Relaxed structures: TiSi2

In strained TiSi2, one Ti atom in 12 was replaced by Sc, Mn or Ta. All runs used one cell of 36 atoms, in which the atoms and the lattice normal to the strained plane relaxed.

Sc substituting for Ti in TiSi2 (Fddd), under -3% of biaxial strain in the (010) plane, 1 in 12, relaxed in PBE:
{"group": "C222", "cell": {"a": 8.359, "b": 13.99, "c": 8.302}, "sites": [["Sc", "2d", 0, 0, 0.5], ["Si", "4e", 0.1629, 0, 0], ["Si", "4f", 0.159, 0.5, 0.5], ["Si", "8l", 0.0858, 0.4165, 0.7497], ["Si", "8l", 0.0863, 0.2501, 0.2505], ["Si", "8l", 0.0879, 0.0845, 0.7542], ["Si", "8l", 0.1638, 0.3338, 0.0011], ["Si", "8l", 0.1675, 0.1683, 0.5002], ["Ti", "2b", 0, 0.5, 0], ["Ti", "4g", 0, 0.1677, 0], ["Ti", "4h", 0, 0.3331, 0.5], ["Ti", "4k", 0.25, 0.25, 0.7516], ["Ti", "8l", 0.2496, 0.0833, 0.2501]]}

Mn substituting for Ti in TiSi2 (Fddd), under -3% of biaxial strain in the (010) plane, 1 in 12, relaxed in PBE:
{"group": "C222", "cell": {"a": 8.262, "b": 13.99, "c": 8.302}, "sites": [["Mn", "2d", 0, 0, 0.5], ["Si", "4e", 0.1628, 0, 0], ["Si", "4f", 0.1674, 0.5, 0.5], ["Si", "8l", 0.0846, 0.2497, 0.2484], ["Si", "8l", 0.0869, 0.0819, 0.7424], ["Si", "8l", 0.0888, 0.4172, 0.7501], ["Si", "8l", 0.1631, 0.166, 0.4973], ["Si", "8l", 0.1632, 0.3325, 0.9975], ["Ti", "2b", 0, 0.5, 0], ["Ti", "4g", 0, 0.165, 0], ["Ti", "4h", 0, 0.3331, 0.5], ["Ti", "4k", 0.25, 0.25, 0.7458], ["Ti", "8l", 0.2481, 0.4164, 0.2485]]}

Ta substituting for Ti in TiSi2 (Fddd), under -3% of biaxial strain in the (010) plane, 1 in 12, relaxed in PBE:
{"group": "C222", "cell": {"a": 8.327, "b": 13.99, "c": 8.302}, "sites": [["Si", "4e", 0.164, 0, 0], ["Si", "4f", 0.162, 0.5, 0.5], ["Si", "8l", 0.0859, 0.2502, 0.25], ["Si", "8l", 0.0861, 0.4165, 0.7506], ["Si", "8l", 0.0905, 0.085, 0.7528], ["Si", "8l", 0.1634, 0.3333, 0.0005], ["Si", "8l", 0.1643, 0.168, 0.4999], ["Ta", "2d", 0, 0, 0.5], ["Ti", "2b", 0, 0.5, 0], ["Ti", "4g", 0, 0.1671, 0], ["Ti", "4h", 0, 0.3337, 0.5], ["Ti", "4k", 0.25, 0.25, 0.7506], ["Ti", "8l", 0.2495, 0.0832, 0.2504]]}
